Crystal record: Ba3SrNi2O6 (Cc)

The starting structure is that of Ba2MnO3 (Cc), with Mn replaced by Ni, and the Ba on one of its sites replaced by Sr.

Method
VASP relaxed the atoms and the lattice in PBE+U, with PBE PAW potentials (O, Ni_pv, Sr_sv, Ba_sv_GW), a 520 eV cutoff, Gaussian smearing of 0.05 eV, U = 6.2 eV on Ni d and 5×5×2 k-points along the computed cell's own vectors. r2SCAN was run once at that geometry, with no U, from the same starting spins. The spins are collinear and spin–orbit coupling is left out, so no moment has an orbital part. An atom's moment is the part within a sphere round it, so the atoms' moments needn't add up to the cell's. In a test, such moments on V to Ni lay typically 0.2 to 0.4 μB from measured ordered moments. In a test, a search of spin orders like the one below ended with antiparallel spins for three in four known antiferromagnets, and with parallel ones for seven in eight ferromagnets.

Computing times, on virtual CPUs of a shared Intel Xeon server
Method | k-points | Work | Runs | Total CPU time
PBE+U (VASP) | 5×5×2 | 1 cell of 24 atoms, relaxed | 9 | 48 h
r2SCAN (VASP) | 5×5×2 | 1 cell of 24 atoms, fixed geometry | 1 | 3.7 h
A total includes any relaxation, mostly from another method's geometry, and further runs for band edges, spin states, other properties or references, whose cells and meshes can differ.

The PBE+U formation energy is against the pure elements, each relaxed by the same method but with no U on Ni. It includes the fitted corrections of Wang et al. (2021) that the Materials Project uses: −0.687 eV for each O and −2.541 eV for each Ni. In a test on known compounds, such values lay typically 0.05 eV per atom from measured enthalpies, and over 0.18 in one case of ten. It doesn't show whether the crystal is stable against other compounds.

Results
Net spin moment of the 24-atom cell: PBE+U gives 0.00 μB, r2SCAN gives 0.00 μB
Formation energy: PBE+U gives −2.337 eV/atom
Volume: PBE+U gives 17.09 Å³ per atom

In PBE+U the state given has antiparallel spins that cancel, and a gap at the computed k-points. Its spins started with sizes of 3 μB on Ni. The crystal was first relaxed from a start with parallel spins, and two other patterns of signs were then tried at that geometry. The lower lay 7 meV per atom of Ni below the first state, so it was relaxed in its turn and is the one given. The first had parallel spins, with a net moment of 8.00 μB for this cell. So small a difference leaves the true order open. The relaxation kept the symmetry of the atoms and their starting spins. Any distortions of under 0.02 Å were then averaged out.

Structure
The crystal is monoclinic, Cc (No. 9), with a = 5.803 Å, b = 11.382 Å, c = 12.446 Å, β = 94.0°. These and the sites are of the conventional cell, and the computed one has 24 atoms.

Element | Site | Position | Spin moment in PBE+U (μB) | Spin moment in r2SCAN (μB)
O | 4a | 0.0056, 0.5919, 0.1269 | −0.03 | −0.06
O | 4a | 0.4357, 0.3196, 0.4664 | 0.03 | 0.06
O | 4a | 0.2274, 0.5942, 0.3545 | −0.01 | −0.02
O | 4a | 0.0289, 0.0976, 0.5630 | 0.04 | 0.08
O | 4a | 0.2393, 0.0057, 0.8533 | 0.00 | 0.00
O | 4a | 0.0518, 0.3291, 0.2236 | −0.04 | −0.08
Ni | 4a | 0.4600, 0.4928, 0.4359 | 1.74 | 1.54
Ni | 4a | 0.0033, 0.4967, 0.2619 | −1.74 | −1.54
Sr | 4a | 0.4619, 0.1025, 0.5222 | 0.00 | 0.00
Ba | 4a | 0.0007, 0.2066, 0.7477 | 0.00 | 0.00
Ba | 4a | 0.4675, 0.2081, 0.9457 | 0.00 | 0.00
Ba | 4a | 0.4826, 0.6047, 0.1726 | 0.00 | 0.00